Computed properties of Co6Pd5Ni (Immm)

This crystal was built from Fe6Pt5Ni (Immm) by replacing Pt by Pd, then replacing Fe by Co.

How was it computed?
Structure relaxed by r2SCAN in our DFT code. Relaxed separately: PBEsol (our DFT code) and the machine-learned potential PET-OMat-S.

Computing times, on virtual CPUs of a shared AMD EPYC server
Method | k-points | One run
r2SCAN (our DFT code) | 9×9×9 | 2.4 min on 4 CPUs
r2SCAN (VASP) | 9×9×9 | not given
PBEsol (our DFT code) | 9×9×9 | 2.3 min on 2 CPUs
PET-OMat-S | n/a | under 1 s on 1 CPU
One run is the wall time to compute the 12-atom cell from scratch, at fixed geometry with those k-points, plus any analysis of its bands, orbitals and charges, which differs between methods.

r2SCAN tends to overstate a metal's moments. The density of states is a broadened average over interpolated bands, and can be 20% or more from the value at the Fermi level itself. Bulk Co6Pd5Ni was computed with parallel spins. At its relaxed geometry under PBEsol, the lower of two antiparallel starts ends about 75 meV per magnetic atom higher, and no other order was tried.

Where are the atoms?
data_Co6Pd5Ni
_symmetry_space_group_name_H-M 'Immm'
_symmetry_Int_Tables_number 71
_cell_length_a 3.529
_cell_length_b 7.531
_cell_length_c 11.594
_cell_angle_alpha 90
_cell_angle_beta 90
_cell_angle_gamma 90
loop_
_atom_site_label
_atom_site_fract_x
_atom_site_fract_y
_atom_site_fract_z
Co1 0 0.2438 0
Co2 0 0.2515 0.3358
Ni1 0.5 0 0
Pd1 0 0 0.5
Pd2 0 0 0.1588
Pd3 0 0.5 0.169

What does the calculation predict?
Property | Method and value
Formation energy (eV/atom) | r2SCAN gives 0.033, PBEsol gives 0.087, PET-OMat-S gives 0.068
Spin moment per atom (μB) | r2SCAN gives 1.22, PBEsol gives 1.12
Volume per atom (Å³) | r2SCAN gives 12.84, PBEsol gives 12.34, PET-OMat-S gives 12.91
Bulk modulus (GPa) | PET-OMat-S gives 158
Density of states within 0.4 eV of E_F (states/eV per atom) | r2SCAN gives 0.81, PBEsol gives 1.19

It has no band gap in r2SCAN, and the states at the Fermi level are mainly Co d.

What is known of its stability?
At 0 K, PET-OMat-S finds no imaginary vibration in a supercell of 24 atoms. In r2SCAN it is unstable against its elements.